Relaxed structures: CoNiZn2

Films of CoNiZn2 with (110) faces were cut to different thicknesses. Each has the bulk's composition, and bare surfaces. The in-plane lattice was held at the bulk's, and all atoms relaxed.

The (110) surface of CoNiZn2 (Fm-3m), 4.0 Å film, spin-polarized, relaxed in PBEsol (VASP):
8
Lattice="4.0072 0 0 0 5.6671 0 0 0 15.0045" pbc="T T F"
Zn 0 1.435 6.2
Zn 0 4.232 6.2
Ni 2.004 0 6.783
Co 2.004 2.834 6.83
Co 0 0 8.174
Ni 0 2.834 8.221
Zn 2.004 1.399 8.805
Zn 2.004 4.268 8.805

The (110) surface of CoNiZn2 (Fm-3m), 6.0 Å film, spin-polarized, relaxed in PBEsol (VASP):
12
Lattice="4.0072 0 0 0 5.6671 0 0 0 17.0091" pbc="T T F"
Zn 0 1.421 6.403
Zn 0 4.246 6.403
Ni 2.004 0 6.595
Co 2.004 2.834 6.582
Co 0 0 8.505
Zn 2.004 1.425 8.505
Ni 0 2.834 8.505
Zn 2.004 4.242 8.505
Ni 2.004 0 10.414
Co 2.004 2.834 10.428
Zn 0 1.421 10.606
Zn 0 4.246 10.606

The (110) surface of CoNiZn2 (Fm-3m), 8.0 Å film, spin-polarized, relaxed in PBEsol (VASP):
16
Lattice="4.0072 0 0 0 5.6671 0 0 0 19.0136" pbc="T T F"
Zn 0 1.413 6.267
Zn 0 4.254 6.267
Ni 2.004 0 6.696
Co 2.004 2.834 6.695
Co 0 0 8.297
Ni 0 2.834 8.306
Zn 2.004 1.412 8.668
Zn 2.004 4.255 8.668
Zn 0 1.422 10.345
Zn 0 4.245 10.345
Ni 2.004 0 10.708
Co 2.004 2.834 10.717
Co 0 0 12.318
Ni 0 2.834 12.318
Zn 2.004 1.421 12.747
Zn 2.004 4.246 12.747
